Relaxed structures: SnSi5

Biaxial strain was applied to SnSi5 in the (001) plane. Positive strain is tensile. Indices refer to the conventional cell of the ordered crystal (Imm2). The atoms and the rest of the lattice relaxed, so that the only stress is the imposed one.

SnSi5 (Imm2), -1% biaxial strain in the (001) plane, relaxed in PBEsol (GPAW):
{"group": "Imm2", "cell": {"a": 3.925, "b": 11.773, "c": 5.672}, "sites": [["Si", "2b", 0, 0.5, 0.7164], ["Si", "4d", 0, 0.1781, 0.7663], ["Si", "4d", 0, 0.3307, 0.4999], ["Sn", "2a", 0, 0, 0.5011]]}

SnSi5 (Imm2), -2% biaxial strain in the (001) plane, relaxed in PBEsol (GPAW):
{"group": "Imm2", "cell": {"a": 3.885, "b": 11.654, "c": 5.718}, "sites": [["Si", "2b", 0, 0.5, 0.2837], ["Si", "4d", 0, 0.1782, 0.2336], ["Si", "4d", 0, 0.3305, 0.5001], ["Sn", "2a", 0, 0, 0.4988]]}

SnSi5 (Imm2), -3% biaxial strain in the (001) plane, relaxed in PBEsol (GPAW):
{"group": "Imm2", "cell": {"a": 3.846, "b": 11.535, "c": 5.768}, "sites": [["Si", "2b", 0, 0.5, 0.2843], ["Si", "4d", 0, 0.1783, 0.2336], ["Si", "4d", 0, 0.3302, 0.5001], ["Sn", "2a", 0, 0, 0.4983]]}

SnSi5 (Imm2), -3% biaxial strain in the (001) plane, other dimensions held, relaxed in PBEsol (GPAW):
{"group": "Imm2", "cell": {"a": 3.846, "b": 11.535, "c": 5.626}, "sites": [["Si", "2b", 0, 0.5, 0.2843], ["Si", "4d", 0, 0.1784, 0.2335], ["Si", "4d", 0, 0.3305, 0.5005], ["Sn", "2a", 0, 0, 0.4977]]}
